HfCu4Ga (F-43m)

This crystal was built from HfCu4Zn (F-43m) by replacing Zn by Ga.

We optimised the atoms and lattice with plane-wave r2SCAN in our DFT code, keeping the symmetry. For comparison we relaxed it with the hybrid HSE06 (our DFT code).

Computing times, on virtual CPUs of a shared AMD EPYC server
Method | k-points | One run
r2SCAN (our DFT code) | 9×9×9 | 35 s on 1 CPU
MS-B86bl (VASP) | 9×9×9 | not given
revTPSS (VASP) | 9×9×9 | not given
HSE06 (our DFT code) | 7×7×7 | 49 s on 4 CPUs
HISS+SOC (our DFT code) | 7×7×7 | 2 min on 16 CPUs
One run is the wall time to compute the 6-atom cell from scratch, at fixed geometry with those k-points, plus any analysis of its bands, orbitals and charges, which differs between methods.

The plasma energy is the unscreened one, from the bands' slopes on the Fermi surface, which was sampled on a fine grid of its own, and not on the k-mesh. It is not the plasmon's energy, which is shifted by transitions between bands. Among metals that have been measured, Drude fits to optical data mostly come within 10% of such values for simple and noble metals. They are up to about 40% lower for transition metals and their compounds, and lower still for strongly correlated ones. Spin-orbit coupling can matter with Hf: in tests on metals with 5d elements, it lowered the plasma energy by 5% typically and 17% at most. The resistivity is only the part that phonons cause in a perfect, ordered crystal, by the Boltzmann equation with harmonic phonons and no thermal expansion. In tests, half of 74 compounds measured 1.1 to 2 times r2SCAN's value, or 1.2 to 2.1 times PBEsol's, in part from their defects. A quarter measured more, carbides often several times as much, and a few about a third less than was computed. Spin-orbit coupling is left out, and can matter with Hf: in tests with Ta, W, Re, Ir and Pt, leaving it out put the resistivity 4 to 36% low. With a mean free path under about 3 nm a real metal's resistivity begins to saturate. That is left out, and may be why PBEsol puts titanium's and vanadium's about 25% high. Vanadium's is 60% high in r2SCAN, which makes its coupling too strong. HSE06 tends to make a metal's bands too wide and its moments too large, so a GGA is often nearer to measurement.

The crystal is cubic (F-43m). Its primitive cell in extended XYZ format, in Å:
6
Lattice="0 3.4393 3.4393 3.4393 0 3.4393 3.4393 3.4393 0" pbc="T T T"
Cu 4.299 2.579 4.299
Cu 4.299 4.299 2.579
Cu 2.579 2.579 2.579
Cu 2.579 4.299 4.299
Ga 5.159 5.159 5.159
Hf 0 0 0

At 0 K, r2SCAN finds no imaginary vibration in a supercell of 162 atoms, though HSE06 finds it unstable against strain.

Formation energy (eV/atom): r2SCAN gives −0.132, HSE06 gives −0.105
Volume per atom (Å³): r2SCAN gives 13.56, HSE06 gives 13.94
Resistivity from phonons at 300 K (mean over directions), in μΩ cm: r2SCAN gives 58.1
Drude plasma energy (mean over directions), in eV: r2SCAN gives 4.15

It has no band gap in r2SCAN. It has none in HSE06 or HISS+SOC either.